Relaxed structures: In3AlP3Sb

In In3AlP3Sb, one Sb atom in 4 was replaced by As or Bi. All runs used one cell of 32 atoms, in which the atoms and the lattice relaxed.

In3AlP3Sb (Pm), relaxed in revPBE0 (VASP):
{"group": "Pm", "cell": {"a": 7.287, "b": 4.195, "c": 7.37, "beta": 109.35}, "sites": [["Al", "1b", 0.0091, 0.5, 0.5212], ["In", "1a", 0.0107, 0, 0.982], ["In", "1a", 0.4972, 0, 0.4995], ["In", "1b", 0.4821, 0.5, 0.9922], ["P", "1a", 0.3762, 0, 0.1268], ["P", "1a", 0.8845, 0, 0.614], ["P", "1b", 0.3598, 0.5, 0.6219], ["Sb", "1b", 0.8804, 0.5, 0.1423]]}

In3AlP3Sb (Pm), relaxed in HSE06 (VASP):
{"group": "Pm", "cell": {"a": 7.277, "b": 4.191, "c": 7.33, "beta": 109.35}, "sites": [["Al", "1b", 0.0093, 0.5, 0.5217], ["In", "1a", 0.0106, 0, 0.9824], ["In", "1a", 0.4973, 0, 0.4997], ["In", "1b", 0.4822, 0.5, 0.9924], ["P", "1a", 0.3761, 0, 0.1265], ["P", "1a", 0.8844, 0, 0.6136], ["P", "1b", 0.3598, 0.5, 0.6216], ["Sb", "1b", 0.8803, 0.5, 0.1422]]}

As substituting for Sb in In3AlP3Sb (Pm), 1 in 4, relaxed in r2SCAN (our DFT code):
32
Lattice="-4.8393 0 -6.8854 7.2527 8.3638 0.0043 7.2527 -8.3638 0.0043" pbc="T T T"
In 6.042 2.091 -6.856
In -1.088 -2.058 -6.831
In 6.165 -2.124 -6.827
In 2.382 0.086 -6.835
In -1.104 2.091 -6.833
In 2.382 4.096 -6.835
In 2.252 -4.198 -6.723
In 9.504 0.016 -6.719
P -1.105 -2.087 -4.273
P 6.148 -2.095 -4.269
P 2.332 0.02 -4.269
P -1.109 2.091 -4.274
P 6.146 2.091 -4.275
P 2.332 4.162 -4.269
P 2.3 -4.191 -4.171
P 9.552 0.009 -4.166
Al 1.201 -2.067 -3.596
Al 8.454 -2.114 -3.592
Al 1.199 2.091 -3.602
Al 8.431 2.091 -3.461
In 4.846 -4.181 -3.433
In -2.407 -0.001 -3.437
In 4.846 0.007 -3.445
In 4.846 4.175 -3.445
Sb 1.21 -2.064 -0.972
Sb 8.462 -2.118 -0.968
Sb 1.2 2.091 -0.977
As 8.476 2.091 -0.992
P 4.787 -4.191 -0.859
P 4.875 0.022 -0.875
P 12.04 0.009 -0.855
P 4.875 4.16 -0.875

As substituting for Sb in In3AlP3Sb (Pm), 1 in 4, relaxed in PBEsol (our DFT code):
32
Lattice="-4.8202 0 -6.8562 7.2179 8.3316 0.0087 7.2179 -8.3316 0.0087" pbc="T T T"
In 6.129 -2.117 -6.789
In -1.089 -2.049 -6.798
In 2.368 0.084 -6.801
In -1.105 2.083 -6.801
In 6.009 2.083 -6.818
In 2.368 4.082 -6.801
In 2.235 -4.184 -6.684
In 9.453 0.018 -6.676
P -1.108 -2.08 -4.253
P -1.113 2.083 -4.254
P 6.109 2.083 -4.252
P 6.11 -2.086 -4.244
P 2.325 0.02 -4.249
P 2.325 4.146 -4.249
P 2.293 -4.174 -4.145
P 9.511 0.009 -4.136
Al 1.196 -2.058 -3.587
Al 8.413 -2.108 -3.579
Al 1.193 2.083 -3.593
In 4.822 -4.164 -3.412
In -2.396 -0.001 -3.42
In 4.82 0.007 -3.424
Al 8.39 2.083 -3.447
In 4.82 4.159 -3.424
Sb 1.202 -2.052 -0.97
Sb 8.42 -2.114 -0.962
Sb 1.192 2.083 -0.976
As 8.436 2.083 -0.983
P 4.763 -4.174 -0.85
P 4.851 0.022 -0.866
P 4.851 4.144 -0.866
P 11.981 0.008 -0.842

As substituting for Sb in In3AlP3Sb (Pm), 1 in 4, relaxed in r2SCAN+D4 (our DFT code):
32
Lattice="-4.8228 0 -6.8636 7.2276 8.3346 0.0047 7.2276 -8.3346 0.0047" pbc="T T T"
In 6.144 -2.117 -6.803
In -1.084 -2.05 -6.808
In 2.374 0.086 -6.812
In -1.101 2.084 -6.81
In 6.02 2.084 -6.832
In 2.374 4.082 -6.812
In 2.242 -4.184 -6.699
In 9.47 0.017 -6.694
P -1.102 -2.08 -4.258
P 6.125 -2.088 -4.254
P 2.325 0.02 -4.255
P -1.106 2.084 -4.26
P 6.124 2.084 -4.26
P 2.325 4.148 -4.255
P 2.292 -4.176 -4.155
P 9.52 0.009 -4.15
Al 1.197 -2.06 -3.586
Al 8.425 -2.108 -3.581
Al 1.195 2.084 -3.592
Al 8.402 2.084 -3.451
In 4.828 -4.166 -3.422
In -2.399 -0.001 -3.427
In 4.828 0.007 -3.435
In 4.828 4.161 -3.435
Sb 1.206 -2.056 -0.97
Sb 8.433 -2.112 -0.966
Sb 1.196 2.084 -0.976
As 8.447 2.084 -0.991
P 4.77 -4.176 -0.857
P 4.859 0.022 -0.873
P 11.997 0.009 -0.853
P 4.859 4.145 -0.873

As substituting for Sb in In3AlP3Sb (Pm), 1 in 4, relaxed in revPBE0 (VASP):
32
Lattice="-4.8283 0 -6.9069 7.2515 8.354 -0.0064 7.2515 -8.354 -0.0064" pbc="T T T"
In -1.078 -2.057 -6.856
In 6.174 -2.12 -6.862
In 2.387 0.084 -6.865
In -1.093 2.088 -6.858
In 6.055 2.088 -6.892
In 2.387 4.093 -6.865
In 2.26 -4.193 -6.754
In 9.511 0.016 -6.761
P -1.1 -2.085 -4.292
P 6.152 -2.092 -4.299
P 2.342 0.019 -4.294
P -1.103 2.088 -4.293
P 6.151 2.088 -4.304
P 2.342 4.158 -4.294
P 2.31 -4.186 -4.198
P 9.561 0.009 -4.205
Al 1.207 -2.065 -3.61
Al 8.458 -2.112 -3.616
Al 1.205 2.088 -3.615
In 4.853 -4.176 -3.452
In 4.853 0.007 -3.464
Al 8.435 2.088 -3.485
In 4.853 4.17 -3.464
In -2.399 -0.001 -3.446
Sb 1.209 -2.062 -0.977
Sb 8.461 -2.115 -0.983
Sb 1.2 2.088 -0.981
As 8.474 2.088 -1.004
P 4.788 -4.185 -0.873
P 4.872 0.021 -0.888
P 12.039 0.008 -0.879
P 4.872 4.156 -0.888

As substituting for Sb in In3AlP3Sb (Pm), 1 in 4, relaxed in HSE06 (VASP):
32
Lattice="-4.8268 0 -6.8734 7.2425 8.3456 -0.0016 7.2425 -8.3456 -0.0016" pbc="T T T"
In 6.041 2.086 -6.852
In -1.081 -2.054 -6.821
In 6.161 -2.118 -6.823
In 2.381 0.084 -6.83
In -1.097 2.086 -6.823
In 2.381 4.089 -6.83
In 2.253 -4.189 -6.718
In 9.496 0.016 -6.72
P -1.102 -2.083 -4.268
P 6.14 -2.09 -4.269
P 2.336 0.019 -4.268
P -1.106 2.086 -4.268
P 6.139 2.086 -4.275
P 2.336 4.153 -4.268
P 2.304 -4.182 -4.171
P 9.547 0.009 -4.173
Al 1.202 -2.063 -3.593
Al 8.445 -2.11 -3.595
Al 1.201 2.086 -3.598
Al 8.423 2.086 -3.464
In 4.844 -4.172 -3.432
In -2.398 -0.001 -3.43
In 4.844 0.007 -3.444
In 4.844 4.166 -3.444
Sb 1.208 -2.059 -0.97
Sb 8.45 -2.113 -0.972
Sb 1.199 2.086 -0.975
As 8.463 2.086 -0.993
P 4.781 -4.181 -0.862
P 4.866 0.021 -0.877
P 12.024 0.008 -0.864
P 4.866 4.152 -0.877

Bi substituting for Sb in In3AlP3Sb (Pm), 1 in 4, relaxed in r2SCAN (our DFT code):
32
Lattice="-4.8707 0 -6.9422 7.3002 8.4115 0.004 7.3002 -8.4115 0.004" pbc="T T T"
In -1.116 -2.113 -6.887
In 6.184 -2.092 -6.883
In -1.111 2.103 -6.886
In 6.225 2.103 -6.875
In 2.324 -4.199 -6.828
In 2.28 -0.028 -6.786
In 9.625 -0.007 -6.824
In 2.28 4.234 -6.786
P 2.338 -4.202 -4.271
P -1.114 -2.104 -4.315
P 6.186 -2.101 -4.311
P 9.638 -0.003 -4.267
P -1.112 2.103 -4.314
P 6.186 2.103 -4.308
P 2.327 -0.007 -4.234
P 2.327 4.212 -4.234
Al 8.506 2.103 -3.669
Al 1.197 -2.111 -3.617
Al 8.497 -2.095 -3.613
Al 1.198 2.103 -3.614
In 4.885 -4.206 -3.467
In -2.415 0 -3.471
In 4.884 -0.003 -3.462
In 4.884 4.209 -3.462
Sb 1.22 -2.116 -0.991
Sb 8.52 -2.09 -0.987
Sb 1.223 2.103 -0.989
Bi 8.515 2.103 -0.993
P 4.876 -4.202 -0.878
P 4.848 -0.007 -0.872
P 12.177 -0.004 -0.874
P 4.848 4.213 -0.872

Bi substituting for Sb in In3AlP3Sb (Pm), 1 in 4, relaxed in PBEsol (our DFT code):
32
Lattice="-4.8563 0 -6.9251 7.28 8.3552 0.0031 7.28 -8.3552 0.0031" pbc="T T T"
In -1.11 -2.1 -6.862
In 6.17 -2.078 -6.858
In -1.107 2.089 -6.86
In 6.214 2.089 -6.85
In 2.317 -4.165 -6.808
In 2.265 -0.025 -6.757
In 9.597 -0.012 -6.805
In 2.265 4.202 -6.757
P 2.341 -4.173 -4.264
P -1.119 -2.09 -4.304
P 6.161 -2.088 -4.301
P 9.621 -0.004 -4.261
P -1.117 2.089 -4.303
P 6.16 2.089 -4.298
P 2.328 -0.007 -4.22
P 2.328 4.184 -4.22
Al 8.481 2.089 -3.683
Al 1.191 -2.099 -3.623
Al 8.471 -2.079 -3.62
Al 1.192 2.089 -3.617
In 4.87 -4.178 -3.455
In -2.41 0.001 -3.458
In 4.871 -0.003 -3.449
In 4.871 4.181 -3.449
Sb 1.224 -2.112 -0.998
Sb 8.504 -2.066 -0.995
Sb 1.225 2.089 -0.994
Bi 8.501 2.089 -1.006
P 4.866 -4.173 -0.875
P 4.835 -0.006 -0.868
P 12.146 -0.005 -0.872
P 4.835 4.184 -0.868

Bi substituting for Sb in In3AlP3Sb (Pm), 1 in 4, relaxed in r2SCAN+D4 (our DFT code):
32
Lattice="-4.8538 0 -6.9203 7.2744 8.3826 0.0044 7.2744 -8.3826 0.0044" pbc="T T T"
In -1.113 -2.106 -6.865
In 6.162 -2.085 -6.86
In -1.108 2.096 -6.863
In 6.203 2.096 -6.852
In 2.316 -4.183 -6.805
In 2.27 -0.027 -6.761
In 9.591 -0.008 -6.801
In 2.27 4.218 -6.761
P 2.331 -4.188 -4.256
P -1.11 -2.097 -4.301
P 6.164 -2.094 -4.296
P 9.605 -0.004 -4.251
P -1.108 2.096 -4.3
P 6.164 2.096 -4.294
P 2.319 -0.006 -4.218
P 2.319 4.198 -4.218
Al 8.477 2.096 -3.658
Al 1.194 -2.104 -3.607
Al 8.468 -2.087 -3.602
Al 1.195 2.096 -3.603
In 4.867 -4.192 -3.457
In -2.407 0 -3.461
In 4.867 -0.003 -3.451
In 4.867 4.194 -3.451
Sb 1.216 -2.111 -0.99
Sb 8.49 -2.081 -0.985
Sb 1.218 2.096 -0.987
Bi 8.485 2.096 -0.992
P 4.859 -4.187 -0.877
P 4.83 -0.007 -0.87
P 12.133 -0.004 -0.872
P 4.83 4.198 -0.87

Bi substituting for Sb in In3AlP3Sb (Pm), 1 in 4, relaxed in revPBE0 (VASP):
32
Lattice="-4.8561 0 -6.9619 7.2947 8.4009 -0.0074 7.2947 -8.4009 -0.0074" pbc="T T T"
In 2.331 -4.193 -6.857
In -1.104 -2.11 -6.913
In 6.191 -2.09 -6.92
In 9.626 -0.007 -6.864
In -1.099 2.1 -6.912
In 6.232 2.1 -6.912
In 2.287 -0.027 -6.815
In 2.287 4.227 -6.815
P 2.347 -4.197 -4.296
P -1.107 -2.102 -4.334
P 6.188 -2.099 -4.341
P 2.336 -0.006 -4.26
P 9.642 -0.004 -4.303
P -1.106 2.1 -4.333
P 6.188 2.1 -4.339
P 2.336 4.207 -4.26
Al 8.507 2.1 -3.688
Al 1.203 -2.108 -3.628
Al 8.498 -2.092 -3.635
Al 1.203 2.1 -3.625
In 4.89 -4.201 -3.486
In -2.405 0 -3.479
In 4.889 -0.003 -3.482
In 4.889 4.203 -3.482
Sb 1.217 -2.113 -0.993
Sb 8.512 -2.087 -1.001
Sb 1.219 2.1 -0.992
Bi 8.508 2.1 -1.009
P 4.872 -4.196 -0.892
P 4.844 -0.006 -0.886
P 12.167 -0.004 -0.9
P 4.844 4.207 -0.886

Bi substituting for Sb in In3AlP3Sb (Pm), 1 in 4, relaxed in HSE06 (VASP):
32
Lattice="-4.8573 0 -6.9294 7.2894 8.3923 -0.0025 7.2894 -8.3923 -0.0025" pbc="T T T"
In -1.108 -2.108 -6.878
In 6.181 -2.088 -6.88
In -1.103 2.098 -6.877
In 6.223 2.098 -6.872
In 2.326 -4.189 -6.822
In 2.281 -0.027 -6.781
In 9.615 -0.008 -6.825
In 2.281 4.223 -6.781
P 2.342 -4.193 -4.27
P -1.11 -2.099 -4.31
P 6.179 -2.097 -4.312
P 9.632 -0.004 -4.273
P -1.109 2.098 -4.309
P 6.179 2.098 -4.31
P 2.331 -0.006 -4.234
P 2.331 4.202 -4.234
Al 8.497 2.098 -3.668
Al 1.199 -2.106 -3.612
Al 8.488 -2.09 -3.615
Al 1.199 2.098 -3.61
In 4.883 -4.197 -3.466
In -2.407 0 -3.464
In 4.883 -0.003 -3.461
In 4.883 4.199 -3.461
Sb 1.217 -2.111 -0.988
Sb 8.507 -2.085 -0.99
Sb 1.22 2.098 -0.986
Bi 8.503 2.098 -0.999
P 4.868 -4.192 -0.882
P 4.84 -0.007 -0.875
P 12.158 -0.004 -0.884
P 4.84 4.203 -0.875
